Relaxed structures: YRuGa

One point defect at a time was put into YRuGa: Y vacancy; Ru vacancy. The perfect cell has 36 atoms. Its lattice was held, and the atoms relaxed.

YRuGa (P-6m2), relaxed in PBEsol:
{"group": "P-6m2", "cell": {"a": 4.317, "c": 3.515}, "sites": [["Ga", "1d", "1/3", "2/3", 0.5], ["Ru", "1b", 0, 0, 0.5], ["Y", "1e", "2/3", "1/3", 0]]}

A neutral Y vacancy in YRuGa (P-6m2), 36-atom cell, relaxed in r2SCAN:
{"group": "P-6m2", "cell": {"a": 8.66, "c": 10.804}, "sites": [["Ga", "1d", "1/3", "2/3", 0.5], ["Ga", "2h", "1/3", "2/3", 0.1842], ["Ga", "3k", 0.3294, 0.1647, 0.5], ["Ga", "6n", 0.3256, 0.1628, 0.1484], ["Ru", "1f", "2/3", "1/3", 0.5], ["Ru", "2i", "2/3", "1/3", 0.1557], ["Ru", "3k", 0.1667, 0.3334, 0.5], ["Ru", "6n", 0.1677, 0.3354, 0.1678], ["Y", "2g", 0, 0, 0.3268], ["Y", "3j", 0.0175, 0.5088, 0], ["Y", "6n", 0.5049, 0.0099, 0.3307]]}

A neutral Y vacancy in YRuGa (P-6m2), 36-atom cell, relaxed in PBEsol:
{"group": "P-6m2", "cell": {"a": 8.635, "c": 10.545}, "sites": [["Ga", "1d", "1/3", "2/3", 0.5], ["Ga", "2h", "1/3", "2/3", 0.1955], ["Ga", "3k", 0.3265, 0.1633, 0.5], ["Ga", "6n", 0.3239, 0.1619, 0.1422], ["Ru", "1f", "2/3", "1/3", 0.5], ["Ru", "2i", "2/3", "1/3", 0.1489], ["Ru", "3k", 0.1674, 0.3349, 0.5], ["Ru", "6n", 0.1681, 0.3363, 0.1687], ["Y", "2g", 0, 0, 0.3242], ["Y", "3j", 0.0295, 0.5148, 0], ["Y", "6n", 0.5087, 0.0174, 0.33]]}

A neutral Ru vacancy in YRuGa (P-6m2), 36-atom cell, relaxed in r2SCAN:
{"group": "P-6m2", "cell": {"a": 8.66, "c": 10.804}, "sites": [["Ga", "1e", "2/3", "1/3", 0], ["Ga", "2i", "2/3", "1/3", 0.3342], ["Ga", "3j", 0.1699, 0.3398, 0], ["Ga", "6n", 0.1664, 0.3328, 0.3326], ["Ru", "2g", 0, 0, 0.3382], ["Ru", "3j", 0.0001, 0.5001, 0], ["Ru", "6n", 0.5008, 0.0016, 0.3316], ["Y", "1d", "1/3", "2/3", 0.5], ["Y", "2h", "1/3", "2/3", 0.1688], ["Y", "3k", 0.3314, 0.1657, 0.5], ["Y", "6n", 0.3341, 0.167, 0.1684]]}

A neutral Ru vacancy in YRuGa (P-6m2), 36-atom cell, relaxed in PBEsol:
{"group": "P-6m2", "cell": {"a": 8.635, "c": 10.545}, "sites": [["Ga", "1e", "2/3", "1/3", 0], ["Ga", "2i", "2/3", "1/3", 0.3395], ["Ga", "3j", 0.1677, 0.3353, 0], ["Ga", "6n", 0.1669, 0.3339, 0.3309], ["Ru", "2g", 0, 0, 0.3364], ["Ru", "3j", 0.0003, 0.5002, 0], ["Ru", "6n", 0.5008, 0.0015, 0.3319], ["Y", "1d", "1/3", "2/3", 0.5], ["Y", "2h", "1/3", "2/3", 0.1675], ["Y", "3k", 0.3265, 0.1633, 0.5], ["Y", "6n", 0.3372, 0.1686, 0.169]]}
